Ta5FeB4 (P-3m1)

The starting structure is that of Ta3C2 (P-3m1), with the Ta on one of its sites replaced by Fe, and C replaced by B.

Method
VASP relaxed the atoms and the lattice in PBE, with PBE PAW potentials (B, Fe_pv, Ta_pv), a 520 eV cutoff, Gaussian smearing of 0.1 eV and 10×10×1 k-points along the computed cell's own vectors. The spins are collinear and spin–orbit coupling is left out, so no moment has an orbital part. An atom's moment is the part within a sphere round it, so the atoms' moments needn't add up to the cell's. In a test, such moments on V to Ni lay typically 0.2 to 0.4 μB from measured ordered moments. In a test, a search of spin orders like the one below ended with antiparallel spins for three in four known antiferromagnets, and with parallel ones for seven in eight ferromagnets.

Computing times, on virtual CPUs of a shared Intel Xeon server
Method | k-points | Work | Runs | Total CPU time
PBE (VASP) | 10×10×1 | 1 cell of 20 atoms, relaxed | 4 | 81 min
A total includes any relaxation, mostly from another method's geometry, and further runs for band edges, spin states, other properties or references, whose cells and meshes can differ.

A machine-learned potential finds that the relaxed structure, once disturbed, distorts and gains about 71 meV per atom or more. The PBE formation energy is against the pure elements, each relaxed by the same method, and has no fitted corrections. In a test on known compounds, such values lay typically 0.05 eV per atom from measured enthalpies, and over 0.18 in one case of ten. It doesn't show whether the crystal is stable against other compounds.

Results
Property | Method and value
Net spin moment of the 20-atom cell | PBE gives 3.55 μB
Formation energy | PBE gives −0.394 eV/atom
Volume | PBE gives 13.05 Å³ per atom

In PBE the state given has parallel spins, and no gap or one of under 0.1 eV. Its spins started with sizes of 3 μB on Fe. The crystal was first relaxed from a start with parallel spins, and one other pattern of signs was then tried at that geometry. The first state is the one given. The other had antiparallel spins that cancel, and lay 116 meV per atom of Fe above it. An order that wasn't tried may lie lower. The relaxation kept the symmetry of the atoms and their starting spins. Any distortions of under 0.02 Å were then averaged out.

Structure
The crystal is trigonal, P-3m1 (No. 164), with a = 3.195 Å, c = 29.525 Å. These and the sites are of the conventional cell, and the computed one has 20 atoms.

Element | Site | Position | Spin moment in PBE (μB)
B | 2d | 1/3, 2/3, 0.0858 | 0.00
B | 2d | 1/3, 2/3, 0.2538 | 0.00
B | 2c | 0, 0, 0.4398 | −0.09
B | 2d | 2/3, 1/3, 0.3460 | 0.00
Fe | 2d | 2/3, 1/3, 0.4678 | 1.94
Ta | 2c | 0, 0, 0.1292 | 0.00
Ta | 2d | 2/3, 1/3, 0.2109 | −0.01
Ta | 2c | 0, 0, 0.3007 | 0.00
Ta | 2d | 2/3, 1/3, 0.0417 | 0.00
Ta | 2d | 1/3, 2/3, 0.3900 | −0.03